Crystal record: AgCuSn2 (P3m1)

This crystal was built from AgCuAl2 (P3m1; itself made from Ag by substitution) by replacing Al by Sn.

Method
VASP relaxed the cell in PBEsol, with PBE PAW potentials (Cu, Ag, Sn_d), a 500 eV cutoff, Gaussian smearing of 0.1 eV. A copy was also relaxed with the machine-learned potential MACE-MPA-0.

Computing times, on virtual CPUs of a shared server
Method | k-points | One run
PBEsol (VASP) | 15×15×4 | 1.7 min on 1 CPU
r2SCAN (VASP) | 15×15×4 | 5 min on 2 CPUs
MACE-MPA-0 | n/a | under 1 s on 1 CPU
One run is the wall time to compute the 4-atom cell from scratch, at fixed geometry with those k-points, plus any analysis of its bands, orbitals and charges, which differs between methods.

A machine-learned potential finds that this structure, once disturbed, distorts and gains at least 96 meV per atom. The plasma energy is the unscreened one, from the bands' slopes on the Fermi surface, which was sampled on a fine grid of its own, and not on the k-mesh. It is not the plasmon's energy, which is shifted by transitions between bands. Among metals that have been measured, Drude fits to optical data mostly come within 10% of such values for simple and noble metals. They are up to about 40% lower for transition metals and their compounds, and lower still for strongly correlated ones. The mean over directions is a root mean square. The product ρλ of resistivity and mean free path follows from the Fermi surface alone, which was sampled on a fine grid of its own, and not on the k-mesh. It assumes one mean free path λ for all electrons, and gives neither ρ nor λ by itself. The smaller it is, the less resistivity a thin film's or wire's surfaces add. As a guide to real films it is rough: among metals that have been measured, fits to resistivity against thickness match it for some, and are larger for most, at times tenfold. The mean over directions is a harmonic one.

Structure
Trigonal, P3m1 (No. 156), with a = 3.213 Å, c = 9.023 Å
Sn 1a (0, 0, 0.476), 1c (2/3, 1/3, 0.793)
Cu 1a (0, 0, 0.013)
Ag 1b (1/3, 2/3, 0.218)

Properties
Property | PBEsol | MACE-MPA-0
Formation energy (eV/atom) | 0.153 | 0.161
Volume per atom (Å³) | 20.16 | 21.68
Drude plasma energy (mean over directions), in eV | 8.44 | n/a
Resistivity times mean free path, ρλ (mean over directions), in 10⁻¹⁶ Ω m² | 7.87 | n/a

It has no band gap in PBEsol.

Stability
At 0 K, PBEsol finds no imaginary vibration at the zone centre, though MACE-MPA-0 finds almost no stiffness against one strain. In PBEsol it is unstable against its elements.